Relaxed structures: La2IrAgSb2

Films of La2IrAgSb2 with (11-20) faces were cut to different thicknesses. Each has the bulk's composition, and bare surfaces. Indices refer to the conventional cell of the ordered crystal (R3m). The in-plane lattice was held at the bulk's, and all atoms relaxed.

The (11-20) surface of La2IrAgSb2 (R3m), 4.7 Å film, relaxed in PBE (Quantum ESPRESSO):
12
Lattice="9.0049 -0.0115 0 -2.5028 7.8497 0 0 0 15.3738" pbc="T T F"
Sb 2.127 7.265 5.842
La 4.933 5.576 6.187
Ag 6.82 1.126 6.26
La 1.53 2.561 7.063
Sb 7.509 3.814 7.171
Ir 2.715 5.127 7.552
Ir 3.967 1.202 7.822
Sb 6.258 7.739 8.203
La 0.278 6.486 8.311
Ag 5.568 5.051 9.113
La 6.184 1.651 9.187
Sb 3.379 3.34 9.532

The (11-20) surface of La2IrAgSb2 (R3m), 7.1 Å film, relaxed in PBE (Quantum ESPRESSO):
18
Lattice="9.0049 -0.0115 0 -2.5028 7.8497 0 0 0 17.7477" pbc="T T F"
Ag 6.344 1.554 5.793
Sb 7.73 3.824 6.397
Sb 1.763 7.692 6.398
La 4.978 5.847 6.47
La 1.732 2.15 6.65
Ir 2.572 5.12 6.911
Ir 3.079 1.034 8.874
La 6.187 1.446 8.874
Sb 3.661 3.699 8.874
Ag 6.493 4.572 8.874
La 0.517 5.641 8.874
Sb -2.276 7.65 8.874
Ir 2.572 5.12 10.837
La 1.732 2.15 11.098
La 4.978 5.847 11.277
Sb 1.763 7.692 11.35
Sb 7.73 3.824 11.35
Ag 6.344 1.554 11.955

The (11-20) surface of La2IrAgSb2 (R3m), 9.5 Å film, relaxed in PBE (Quantum ESPRESSO):
24
Lattice="9.0049 -0.0115 0 -2.5028 7.8497 0 0 0 20.1215" pbc="T T F"
Ag 6.283 1.62 5.646
Sb 1.706 7.708 6.292
Sb 7.681 3.905 6.388
La 4.814 5.855 6.514
La 1.713 2.08 6.783
Ir 2.386 5.098 6.906
La 6.192 1.68 8.679
Ir 3.521 1.054 8.801
Sb 6.516 7.642 8.831
Ag 6.482 4.737 8.876
La 0.538 5.752 8.898
Sb 3.436 3.805 9.009
Sb 2.185 7.73 11.113
Ag 7.733 0.813 11.245
La 1.79 1.827 11.223
Sb 7.767 3.717 11.29
Ir 2.27 4.979 11.32
La 4.941 5.605 11.442
Ir 3.638 1.173 13.216
La 0.461 6.004 13.339
La 6.066 1.93 13.608
Sb 6.429 7.83 13.733
Sb 2.958 3.784 13.829
Ag 5.032 5.545 14.475
